Relaxed structures: Y2Sc2O

In Y2Sc2O, every Sc atom was replaced by La or Lu. Each began in the structure of Y2Sc2O, and the atoms and the lattice relaxed within its symmetry.

Y2Sc2O (P4/mmm), relaxed in AM05 (VASP):
{"group": "P4/mmm", "cell": {"a": 4.96, "c": 4.259}, "sites": [["O", "1b", 0, 0, 0.5], ["Sc", "1a", 0, 0, 0], ["Sc", "1c", 0.5, 0.5, 0], ["Y", "2e", 0, 0.5, 0.5]]}

Y2Sc2O (P4/mmm), relaxed in BEEF-vdW (VASP):
{"group": "P4/mmm", "cell": {"a": 5.058, "c": 4.278}, "sites": [["O", "1b", 0, 0, 0.5], ["Sc", "1a", 0, 0, 0], ["Sc", "1c", 0.5, 0.5, 0], ["Y", "2e", 0, 0.5, 0.5]]}

Y2La2O (P4/mmm), relaxed in PBEsol (our DFT code):
{"group": "P4/mmm", "cell": {"a": 4.763, "c": 5.43}, "sites": [["La", "1a", 0, 0, 0], ["La", "1c", 0.5, 0.5, 0], ["O", "1b", 0, 0, 0.5], ["Y", "2e", 0, 0.5, 0.5]]}

Y2La2O (P4/mmm), relaxed in AM05 (VASP):
{"group": "P4/mmm", "cell": {"a": 4.772, "c": 5.445}, "sites": [["La", "1a", 0, 0, 0], ["La", "1c", 0.5, 0.5, 0], ["O", "1b", 0, 0, 0.5], ["Y", "2e", 0, 0.5, 0.5]]}

Y2La2O (P4/mmm), relaxed in BEEF-vdW (VASP):
{"group": "P4/mmm", "cell": {"a": 4.856, "c": 5.611}, "sites": [["La", "1a", 0, 0, 0], ["La", "1c", 0.5, 0.5, 0], ["O", "1b", 0, 0, 0.5], ["Y", "2e", 0, 0.5, 0.5]]}

Y2La2O (P4/mmm), relaxed in r2SCAN (our DFT code):
{"group": "P4/mmm", "cell": {"a": 4.795, "c": 5.684}, "sites": [["La", "1a", 0, 0, 0], ["La", "1c", 0.5, 0.5, 0], ["O", "1b", 0, 0, 0.5], ["Y", "2e", 0, 0.5, 0.5]]}

Y2Lu2O (P4/mmm), relaxed in PBEsol (our DFT code):
{"group": "P4/mmm", "cell": {"a": 4.936, "c": 4.567}, "sites": [["Lu", "1a", 0, 0, 0], ["Lu", "1c", 0.5, 0.5, 0], ["O", "1b", 0, 0, 0.5], ["Y", "2e", 0, 0.5, 0.5]]}

Y2Lu2O (P4/mmm), relaxed in AM05 (VASP):
{"group": "P4/mmm", "cell": {"a": 4.948, "c": 4.579}, "sites": [["Lu", "1a", 0, 0, 0], ["Lu", "1c", 0.5, 0.5, 0], ["O", "1b", 0, 0, 0.5], ["Y", "2e", 0, 0.5, 0.5]]}

Y2Lu2O (P4/mmm), relaxed in BEEF-vdW (VASP):
{"group": "P4/mmm", "cell": {"a": 5.061, "c": 4.614}, "sites": [["Lu", "1a", 0, 0, 0], ["Lu", "1c", 0.5, 0.5, 0], ["O", "1b", 0, 0, 0.5], ["Y", "2e", 0, 0.5, 0.5]]}

Y2Lu2O (P4/mmm), relaxed in r2SCAN (our DFT code):
{"group": "P4/mmm", "cell": {"a": 5.09, "c": 4.523}, "sites": [["Lu", "1a", 0, 0, 0], ["Lu", "1c", 0.5, 0.5, 0], ["O", "1b", 0, 0, 0.5], ["Y", "2e", 0, 0.5, 0.5]]}

Y2La2O (P4/mmm), held on the lattice of Y2Sc2O, relaxed in PBEsol (our DFT code):
{"group": "P4/mmm", "cell": {"a": 4.952, "c": 4.247}, "sites": [["La", "1a", 0, 0, 0], ["La", "1c", 0.5, 0.5, 0], ["O", "1b", 0, 0, 0.5], ["Y", "2e", 0, 0.5, 0.5]]}

Y2La2O (P4/mmm), held on the lattice of Y2Sc2O, relaxed in AM05 (VASP):
{"group": "P4/mmm", "cell": {"a": 4.961, "c": 4.259}, "sites": [["La", "1a", 0, 0, 0], ["La", "1c", 0.5, 0.5, 0], ["O", "1b", 0, 0, 0.5], ["Y", "2e", 0, 0.5, 0.5]]}

Y2La2O (P4/mmm), held on the lattice of Y2Sc2O, relaxed in BEEF-vdW (VASP):
{"group": "P4/mmm", "cell": {"a": 5.058, "c": 4.278}, "sites": [["La", "1a", 0, 0, 0], ["La", "1c", 0.5, 0.5, 0], ["O", "1b", 0, 0, 0.5], ["Y", "2e", 0, 0.5, 0.5]]}

Y2La2O (P4/mmm), held on the lattice of Y2Sc2O, relaxed in r2SCAN (our DFT code):
{"group": "P4/mmm", "cell": {"a": 5.09, "c": 4.225}, "sites": [["La", "1a", 0, 0, 0], ["La", "1c", 0.5, 0.5, 0], ["O", "1b", 0, 0, 0.5], ["Y", "2e", 0, 0.5, 0.5]]}
